Ca2Ru4Ge2AsP (Amm2)

This crystal was built from CaRu2GeAs (I4mm) by replacing 50% of the As by P in an ordered pattern.

The geometry is from r2SCAN (our DFT code, 500 eV cutoff) under symmetry constraints. Values from the hybrid HSE06 (our DFT code), PBEsol (our DFT code) and the machine-learned potential PET-MAD-S 1.6 follow a separate relaxation.

Computing times, on virtual CPUs of a shared AMD EPYC server
Method | k-points | One run
r2SCAN (our DFT code) | 6×6×5 | 1.9 min on 1 CPU
r2SCAN (VASP) | 6×6×5 | not given
PBEsol (our DFT code) | 6×6×5 | 73 s on 1 CPU
r2SCAN (our DFT code, second run) | 6×6×5 | 74 s on 1 CPU
SCAN+rVV10 (VASP) | 6×6×5 | not given
HSE06 (our DFT code) | 6×6×5 | 1.8 min on 6 CPUs
HSEsol (our DFT code) | 6×6×5 | 1.8 min on 6 CPUs
PET-MAD-S 1.6 | n/a | under 1 s on 1 CPU
One run is the wall time to compute the 10-atom cell from scratch, at fixed geometry with those k-points, plus any analysis of its bands, orbitals and charges, which differs between methods.

The formation energy's elemental references include orthorhombic P. HSE06 tends to make a metal's bands too wide and its moments too large, so a GGA is often nearer to measurement. The density of states is a broadened average over interpolated bands, and can be 20% or more from the value at the Fermi level itself.

data_Ca2Ru4Ge2AsP
_symmetry_space_group_name_H-M 'Amm2'
_symmetry_Int_Tables_number 38
_cell_length_a 5.916
_cell_length_b 5.91
_cell_length_c 9.999
_cell_angle_alpha 90
_cell_angle_beta 90
_cell_angle_gamma 90
loop_
_atom_site_label
_atom_site_fract_x
_atom_site_fract_y
_atom_site_fract_z
Ca1 0 0 0.9999
Ca2 0.5 0 0.4993
Ge1 0.5 0 0.1341
Ge2 0 0 0.6256
P1 0 0 0.3566
As1 0.5 0 0.8691
Ru1 0.2441 0.2476 0.2539

Property | r2SCAN | HSE06 | PBEsol | PET-MAD-S 1.6
Formation energy (eV/atom) | −0.752 | −0.810 | −0.694 | −0.743
Volume per atom (Å³) | 17.48 | 17.31 | 17.14 | 17.52
Bulk modulus (GPa) | n/a | 119 | 123 | 98
Density of states within 0.4 eV of E_F (states/eV per atom) | 0.44 | 0.33 | 0.47 | n/a
Shear modulus (GPa) | n/a | 75 | 67 | 59
Debye temperature from elasticity (K) | n/a | 417 | 394 | 369

It has no band gap in r2SCAN, and the states at the Fermi level are mainly Ru d. It has none in HSE06 or HSEsol either.

At 0 K, r2SCAN finds no imaginary vibration at the zone centre.